Relaxed structures: Bi2STe2

Hydrostatic pressure was applied to Bi2STe2. The atoms and the lattice relaxed at each pressure.

Bi2STe2 (R3m), relaxed in PBE+D3(BJ) (Quantum ESPRESSO):
{"group": "R3m", "cell": {"a": 4.264, "c": 28.973}, "sites": [["Bi", "3a", 0, 0, 0.403], ["Bi", "3a", 0, 0, 0.592], ["S", "3a", 0, 0, 0.2126], ["Te", "3a", 0, 0, 0.7973], ["Te", "3a", 0, 0, 0.995]]}

Bi2STe2 (R3m), at 1.5 GPa, relaxed in PBE+D3(BJ) (Quantum ESPRESSO):
{"group": "R3m", "cell": {"a": 4.228, "c": 28.507}, "sites": [["Bi", "3a", 0, 0, 0.4038], ["Bi", "3a", 0, 0, 0.5914], ["S", "3a", 0, 0, 0.2108], ["Te", "3a", 0, 0, 0.7991], ["Te", "3a", 0, 0, 0.9949]]}

Bi2STe2 (R3m), at 3 GPa, relaxed in PBE+D3(BJ) (Quantum ESPRESSO):
{"group": "R3m", "cell": {"a": 4.194, "c": 28.191}, "sites": [["Bi", "3a", 0, 0, 0.4043], ["Bi", "3a", 0, 0, 0.5911], ["S", "3a", 0, 0, 0.2095], ["Te", "3a", 0, 0, 0.8003], ["Te", "3a", 0, 0, 0.9948]]}

Bi2STe2 (R3m), at 4.5 GPa, relaxed in PBE+D3(BJ) (Quantum ESPRESSO):
{"group": "R3m", "cell": {"a": 4.162, "c": 27.955}, "sites": [["Bi", "3a", 0, 0, 0.4046], ["Bi", "3a", 0, 0, 0.5909], ["S", "3a", 0, 0, 0.2086], ["Te", "3a", 0, 0, 0.8012], ["Te", "3a", 0, 0, 0.9947]]}
